Relaxed structures: AgCuGeSe3

Films of AgCuGeSe3 with (010) faces were cut to different thicknesses. Each has the bulk's composition, and bare surfaces. Indices refer to the conventional cell of the ordered crystal (Cm). The in-plane lattice was held at the bulk's, and all atoms relaxed.

The (010) surface of AgCuGeSe3 (Cm), 4.1 Å film, relaxed in PBE (VASP):
12
Lattice="12.1617 -0.0003 0 -0.0191 5.8568 0 0 0 15.055" pbc="T T F"
Se 10.255 2.773 6.168
Se 2.062 2.511 6.261
Se 5.91 2.832 6.586
Ge -0.004 1.701 7.017
Ag 8.185 1.656 7.236
Cu 3.954 1.633 7.347
Cu 10.026 4.562 7.708
Ag 2.094 4.584 7.819
Ge 6.067 4.629 8.038
Se 11.981 5.76 8.469
Se 8.133 5.44 8.794
Se 4.164 5.702 8.887

The (010) surface of AgCuGeSe3 (Cm), 6.2 Å film, relaxed in PBE (VASP):
18
Lattice="12.1617 -0.0003 0 -0.0191 5.8568 0 0 0 17.11" pbc="T T F"
Se 2.125 2.686 6.152
Se 10.274 3.017 6.327
Se 5.911 3.049 6.488
Ge 0.073 1.91 6.93
Ag 8.065 1.701 7.031
Cu 4.055 1.711 7.132
Se 12.062 0.108 8.555
Ag 2.123 3.744 8.555
Cu 9.848 3.662 8.555
Ge 6.016 4.263 8.555
Se 8.148 5.435 8.555
Se 4.006 5.674 8.555
Cu 4.055 1.711 9.978
Ag 8.065 1.701 10.079
Ge 0.073 1.91 10.18
Se 5.911 3.049 10.622
Se 10.274 3.017 10.783
Se 2.125 2.686 10.958

The (010) surface of AgCuGeSe3 (Cm), 8.2 Å film, relaxed in PBE (VASP):
24
Lattice="12.1617 -0.0003 0 -0.0191 5.8568 0 0 0 19.165" pbc="T T F"
Se 10.249 2.811 6.032
Se 1.958 2.86 6.408
Se 5.88 3.011 6.455
Ag 8.075 1.726 7.052
Cu 3.921 1.9 7.223
Ge 12.085 2.077 7.275
Cu 10.165 3.659 8.247
Ge 6.096 4.358 8.379
Se 8.272 5.378 8.403
Se 4.206 0.021 8.669
Se 12.024 0.078 8.673
Ag 2.096 4.19 8.717
Ag 8.187 1.261 10.448
Se 10.278 2.95 10.496
Se 5.934 3.007 10.492
Ge 0.024 1.43 10.786
Se 2.201 2.45 10.762
Cu 4.094 0.731 10.918
Cu 9.992 4.828 11.942
Ge 5.994 5.006 11.89
Ag 1.985 4.654 12.113
Se 11.97 0.083 12.71
Se 8.03 5.788 12.757
Se 4.158 5.74 13.133
